Relaxed structures: AgAlTe2

In AgAlTe2, one Ag atom in 8 was replaced by Na, Cr or Ru. All runs used one cell of 32 atoms, in which the atoms and the lattice relaxed.

Na substituting for Ag in AgAlTe2 (I-42d), 1 in 8, relaxed in HSE06:
{"group": "I-4", "cell": {"a": 9.109, "c": 24.078}, "sites": [["Ag", "2a", 0, 0, 0], ["Ag", "2c", 0, 0.5, 0.25], ["Ag", "2d", 0, 0.5, 0.75], ["Ag", "8g", 0.2474, 0.7501, 0.8746], ["Al", "4e", 0, 0, 0.2516], ["Al", "4f", 0, 0.5, 0.0008], ["Al", "8g", 0.2467, 0.7531, 0.126], ["Na", "2b", 0, 0, 0.5], ["Te", "8g", 0.0108, 0.7643, 0.1888], ["Te", "8g", 0.0122, 0.2624, 0.938], ["Te", "8g", 0.0132, 0.7611, 0.6869], ["Te", "8g", 0.0139, 0.2714, 0.434]]}

Na substituting for Ag in AgAlTe2 (I-42d), 1 in 8, relaxed in PBEsol:
{"group": "I-4", "cell": {"a": 8.969, "c": 24.109}, "sites": [["Ag", "2a", 0, 0, 0], ["Ag", "2c", 0, 0.5, 0.25], ["Ag", "2d", 0, 0.5, 0.75], ["Ag", "8g", 0.2466, 0.7499, 0.8744], ["Al", "4e", 0, 0, 0.252], ["Al", "4f", 0, 0.5, 0.001], ["Al", "8g", 0.2458, 0.7542, 0.1263], ["Na", "2b", 0, 0, 0.5], ["Te", "8g", 0.0061, 0.7607, 0.1892], ["Te", "8g", 0.0079, 0.2584, 0.9381], ["Te", "8g", 0.0095, 0.7565, 0.6869], ["Te", "8g", 0.0103, 0.2695, 0.433]]}

Na substituting for Ag in AgAlTe2 (I-42d), 1 in 8, relaxed in r2SCAN:
{"group": "I-4", "cell": {"a": 9.1, "c": 24.066}, "sites": [["Ag", "2a", 0, 0, 0], ["Ag", "2c", 0, 0.5, 0.25], ["Ag", "2d", 0, 0.5, 0.75], ["Ag", "8g", 0.247, 0.7504, 0.8744], ["Al", "4e", 0, 0, 0.2517], ["Al", "4f", 0, 0.5, 0.0009], ["Al", "8g", 0.2466, 0.7532, 0.126], ["Na", "2b", 0, 0, 0.5], ["Te", "8g", 0.0099, 0.7634, 0.1889], ["Te", "8g", 0.0112, 0.2615, 0.938], ["Te", "8g", 0.0123, 0.76, 0.6869], ["Te", "8g", 0.0129, 0.2707, 0.4338]]}

Na substituting for Ag in AgAlTe2 (I-42d), 1 in 8, relaxed in r2SCAN+rVV10:
{"group": "I-4", "cell": {"a": 9.05, "c": 23.931}, "sites": [["Ag", "2a", 0, 0, 0], ["Ag", "2c", 0, 0.5, 0.25], ["Ag", "2d", 0, 0.5, 0.75], ["Ag", "8g", 0.2471, 0.7504, 0.8744], ["Al", "4e", 0, 0, 0.2518], ["Al", "4f", 0, 0.5, 0.0009], ["Al", "8g", 0.2465, 0.7533, 0.126], ["Na", "2b", 0, 0, 0.5], ["Te", "8g", 0.0092, 0.7628, 0.189], ["Te", "8g", 0.0105, 0.2608, 0.938], ["Te", "8g", 0.0117, 0.7593, 0.6869], ["Te", "8g", 0.0123, 0.2699, 0.4339]]}

Na substituting for Ag in AgAlTe2 (I-42d), 1 in 8, relaxed in HISS:
{"group": "I-4", "cell": {"a": 9.08, "c": 23.998}, "sites": [["Ag", "2a", 0, 0, 0], ["Ag", "2c", 0, 0.5, 0.25], ["Ag", "2d", 0, 0.5, 0.75], ["Ag", "8g", 0.2477, 0.7501, 0.8746], ["Al", "4e", 0, 0, 0.2515], ["Al", "4f", 0, 0.5, 0.0007], ["Al", "8g", 0.2467, 0.7531, 0.126], ["Na", "2b", 0, 0, 0.5], ["Te", "8g", 0.0113, 0.7648, 0.1888], ["Te", "8g", 0.0127, 0.2629, 0.9379], ["Te", "8g", 0.0138, 0.7617, 0.6869], ["Te", "8g", 0.0146, 0.2719, 0.4341]]}

Cr substituting for Ag in AgAlTe2 (I-42d), 1 in 8, spin-polarized, relaxed in HSE06:
{"group": "I-4", "cell": {"a": 9.031, "c": 24.167}, "sites": [["Ag", "2a", 0, 0, 0], ["Ag", "2c", 0, 0.5, 0.25], ["Ag", "2d", 0, 0.5, 0.75], ["Ag", "8g", 0.2491, 0.7506, 0.3753], ["Al", "4e", 0, 0, 0.2498], ["Al", "4f", 0, 0.5, 0.5003], ["Al", "8g", 0.2498, 0.2498, 0.375], ["Cr", "2b", 0, 0, 0.5], ["Te", "8g", 0.0116, 0.7616, 0.1873], ["Te", "8g", 0.0118, 0.7621, 0.6876], ["Te", "8g", 0.0119, 0.2618, 0.9374], ["Te", "8g", 0.0124, 0.2609, 0.4382]]}

Cr substituting for Ag in AgAlTe2 (I-42d), 1 in 8, spin-polarized, relaxed in PBEsol:
{"group": "I-4", "cell": {"a": 8.885, "c": 24.187}, "sites": [["Ag", "2a", 0, 0, 0], ["Ag", "2c", 0, 0.5, 0.25], ["Ag", "2d", 0, 0.5, 0.75], ["Ag", "8g", 0.2487, 0.751, 0.3754], ["Al", "4e", 0, 0, 0.2495], ["Al", "4f", 0, 0.5, 0.5006], ["Al", "8g", 0.2494, 0.7505, 0.625], ["Cr", "2b", 0, 0, 0.5], ["Te", "8g", 0.0074, 0.7572, 0.1871], ["Te", "8g", 0.0077, 0.7583, 0.6877], ["Te", "8g", 0.0079, 0.2576, 0.9373], ["Te", "8g", 0.0083, 0.2556, 0.4387]]}

Cr substituting for Ag in AgAlTe2 (I-42d), 1 in 8, spin-polarized, relaxed in r2SCAN:
{"group": "I-4", "cell": {"a": 9.014, "c": 24.182}, "sites": [["Ag", "2a", 0, 0, 0], ["Ag", "2c", 0, 0.5, 0.25], ["Ag", "2d", 0, 0.5, 0.75], ["Ag", "8g", 0.249, 0.7506, 0.3753], ["Al", "4e", 0, 0, 0.2496], ["Al", "4f", 0, 0.5, 0.5004], ["Al", "8g", 0.2496, 0.7503, 0.625], ["Cr", "2b", 0, 0, 0.5], ["Te", "8g", 0.0107, 0.7605, 0.1872], ["Te", "8g", 0.0108, 0.7612, 0.6877], ["Te", "8g", 0.011, 0.2608, 0.9373], ["Te", "8g", 0.0113, 0.2592, 0.4384]]}

Cr substituting for Ag in AgAlTe2 (I-42d), 1 in 8, spin-polarized, relaxed in r2SCAN+rVV10:
{"group": "I-4", "cell": {"a": 8.967, "c": 24.052}, "sites": [["Ag", "2a", 0, 0, 0], ["Ag", "2c", 0, 0.5, 0.25], ["Ag", "2d", 0, 0.5, 0.75], ["Ag", "8g", 0.2489, 0.7506, 0.3753], ["Al", "4e", 0, 0, 0.2496], ["Al", "4f", 0, 0.5, 0.5004], ["Al", "8g", 0.2496, 0.7503, 0.625], ["Cr", "2b", 0, 0, 0.5], ["Te", "8g", 0.0101, 0.7599, 0.1872], ["Te", "8g", 0.0102, 0.7606, 0.6877], ["Te", "8g", 0.0103, 0.2602, 0.9373], ["Te", "8g", 0.0107, 0.2587, 0.4384]]}

Cr substituting for Ag in AgAlTe2 (I-42d), 1 in 8, spin-polarized, relaxed in HISS:
{"group": "I-4", "cell": {"a": 9.01, "c": 24.079}, "sites": [["Ag", "2a", 0, 0, 0], ["Ag", "2c", 0, 0.5, 0.25], ["Ag", "2d", 0, 0.5, 0.75], ["Ag", "8g", 0.2494, 0.7504, 0.3752], ["Al", "4e", 0, 0, 0.2499], ["Al", "4f", 0, 0.5, 0.5002], ["Al", "8g", 0.2498, 0.7501, 0.1251], ["Cr", "2b", 0, 0, 0.5], ["Te", "8g", 0.0121, 0.7624, 0.1874], ["Te", "8g", 0.0125, 0.2624, 0.9374], ["Te", "8g", 0.0126, 0.7626, 0.6875], ["Te", "8g", 0.0131, 0.2625, 0.4378]]}

Ru substituting for Ag in AgAlTe2 (I-42d), 1 in 8, spin-polarized, relaxed in HSE06:
{"group": "I-4", "cell": {"a": 8.991, "c": 24.252}, "sites": [["Ag", "2a", 0, 0, 0], ["Ag", "2c", 0, 0.5, 0.25], ["Ag", "2d", 0, 0.5, 0.75], ["Ag", "8g", 0.2478, 0.7508, 0.3756], ["Al", "4e", 0, 0, 0.2491], ["Al", "4f", 0, 0.5, 0.5005], ["Al", "8g", 0.2484, 0.7513, 0.6248], ["Ru", "2b", 0, 0, 0.5], ["Te", "8g", 0.0112, 0.7624, 0.6879], ["Te", "8g", 0.0117, 0.7606, 0.1867], ["Te", "8g", 0.0117, 0.2556, 0.4395], ["Te", "8g", 0.0118, 0.2617, 0.9372]]}

Ru substituting for Ag in AgAlTe2 (I-42d), 1 in 8, spin-polarized, relaxed in PBEsol (doubtful):
{"group": "I-4", "cell": {"a": 8.878, "c": 23.99}, "sites": [["Ag", "2a", 0, 0, 0], ["Ag", "2c", 0, 0.5, 0.25], ["Ag", "2d", 0, 0.5, 0.75], ["Ag", "8g", 0.2447, 0.7525, 0.3759], ["Al", "4e", 0, 0, 0.2475], ["Al", "4f", 0, 0.5, 0.5013], ["Al", "8g", 0.2449, 0.2466, 0.3769], ["Ru", "2b", 0, 0, 0.5], ["Te", "8g", 0.0038, 0.2441, 0.4439], ["Te", "8g", 0.0077, 0.2571, 0.9367], ["Te", "8g", 0.0079, 0.7598, 0.6882], ["Te", "8g", 0.008, 0.7541, 0.1853]]}

Ru substituting for Ag in AgAlTe2 (I-42d), 1 in 8, spin-polarized, relaxed in r2SCAN:
{"group": "I-4", "cell": {"a": 8.971, "c": 24.278}, "sites": [["Ag", "2a", 0, 0, 0], ["Ag", "2c", 0, 0.5, 0.25], ["Ag", "2d", 0, 0.5, 0.75], ["Ag", "8g", 0.2475, 0.751, 0.3757], ["Al", "4e", 0, 0, 0.249], ["Al", "4f", 0, 0.5, 0.5005], ["Al", "8g", 0.2483, 0.7515, 0.6248], ["Ru", "2b", 0, 0, 0.5], ["Te", "8g", 0.0101, 0.7615, 0.688], ["Te", "8g", 0.0105, 0.7595, 0.1866], ["Te", "8g", 0.0106, 0.2534, 0.4397], ["Te", "8g", 0.011, 0.2607, 0.9372]]}

Ru substituting for Ag in AgAlTe2 (I-42d), 1 in 8, spin-polarized, relaxed in r2SCAN+rVV10:
{"group": "I-4", "cell": {"a": 8.924, "c": 24.153}, "sites": [["Ag", "2a", 0, 0, 0], ["Ag", "2c", 0, 0.5, 0.25], ["Ag", "2d", 0, 0.5, 0.75], ["Ag", "8g", 0.2475, 0.7511, 0.3758], ["Al", "4e", 0, 0, 0.2489], ["Al", "4f", 0, 0.5, 0.5004], ["Al", "8g", 0.2483, 0.7514, 0.6248], ["Ru", "2b", 0, 0, 0.5], ["Te", "8g", 0.0095, 0.7609, 0.688], ["Te", "8g", 0.0098, 0.7588, 0.1866], ["Te", "8g", 0.0101, 0.2529, 0.4397], ["Te", "8g", 0.0104, 0.2601, 0.9372]]}

Ru substituting for Ag in AgAlTe2 (I-42d), 1 in 8, spin-polarized, relaxed in HISS:
{"group": "I-4", "cell": {"a": 8.977, "c": 24.151}, "sites": [["Ag", "2a", 0, 0, 0], ["Ag", "2c", 0, 0.5, 0.25], ["Ag", "2d", 0, 0.5, 0.75], ["Ag", "8g", 0.2485, 0.7505, 0.3754], ["Al", "4e", 0, 0, 0.2495], ["Al", "4f", 0, 0.5, 0.5003], ["Al", "8g", 0.2491, 0.7507, 0.6249], ["Ru", "2b", 0, 0, 0.5], ["Te", "8g", 0.012, 0.7627, 0.6877], ["Te", "8g", 0.0122, 0.7617, 0.187], ["Te", "8g", 0.0124, 0.2623, 0.9373], ["Te", "8g", 0.0124, 0.2584, 0.4388]]}
